Tetragonal SrCdSi from first principles

This crystal was derived from SrAgSi (I-4m2) by replacing Ag by Cd.

Method
We optimised the atoms and lattice with plane-wave r2SCAN in our DFT code, keeping the symmetry. For comparison we relaxed it with the hybrid HSE06 (our DFT code).

Computing times, on virtual CPUs of a shared AMD EPYC server
Method | k-points | One run
r2SCAN (our DFT code) | 8×8×8 | 83 s on 1 CPU
r2SCAN+D3(BJ) (VASP) | 8×8×8 | not given
TM (VASP) | 8×8×8 | not given
HSE12s (our DFT code) | 7×7×7 | 77 s on 6 CPUs
HSE06 (our DFT code) | 7×7×7 | 89 s on 6 CPUs
One run is the wall time to compute the 6-atom cell from scratch, at fixed geometry with those k-points, plus any analysis of its bands, orbitals and charges, which differs between methods.

The plasma energy is the unscreened one, from the bands' slopes on the Fermi surface, which was sampled on a fine grid of its own, and not on the k-mesh. It is not the plasmon's energy, which is shifted by transitions between bands. Among metals that have been measured, Drude fits to optical data mostly come within 10% of such values for simple and noble metals. They are up to about 40% lower for transition metals and their compounds, and lower still for strongly correlated ones. The mean over directions is a root mean square, and can be far from the value in any one direction: here the values in the basal plane and along c differ by a factor of up to 1.7. The resistivity is only the part that phonons cause in a perfect, ordered crystal, by the Boltzmann equation with harmonic phonons and no thermal expansion. In tests, half of 74 compounds measured 1.1 to 2 times r2SCAN's value, or 1.2 to 2.1 times PBEsol's, in part from their defects. A quarter measured more, carbides often several times as much, and a few about a third less than was computed. The mean over directions is the inverse of the mean conductivity, and is near a polycrystal's value. HSE06 tends to make a metal's bands too wide and its moments too large, so a GGA is often nearer to measurement.

Structure
The crystal is tetragonal (I-4m2). Its primitive cell in extended XYZ format, in Å:
6
Lattice="0 -4.5221 0 -4.5221 0 0 2.2611 -2.2611 -7.8215" pbc="T T T"
Si -2.261 -4.522 -5.093
Si -2.261 -4.522 -2.728
Sr 0 0 0
Sr 0 -2.261 -3.911
Cd -2.261 -2.261 -1.393
Cd 0 -4.522 -6.429

Stability
At 0 K, r2SCAN finds no imaginary vibration in a supercell of 162 atoms.

Properties
Property | r2SCAN | HSE06
Formation energy (eV/atom) | −0.386 | −0.316
Volume per atom (Å³) | 26.66 | 26.88
Resistivity from phonons at 300 K (mean over directions), in μΩ cm | 66.2 | n/a
Drude plasma energy (mean over directions), in eV | 2.96 | n/a

It has no band gap in r2SCAN. It has none in HSE12s or HSE06 either.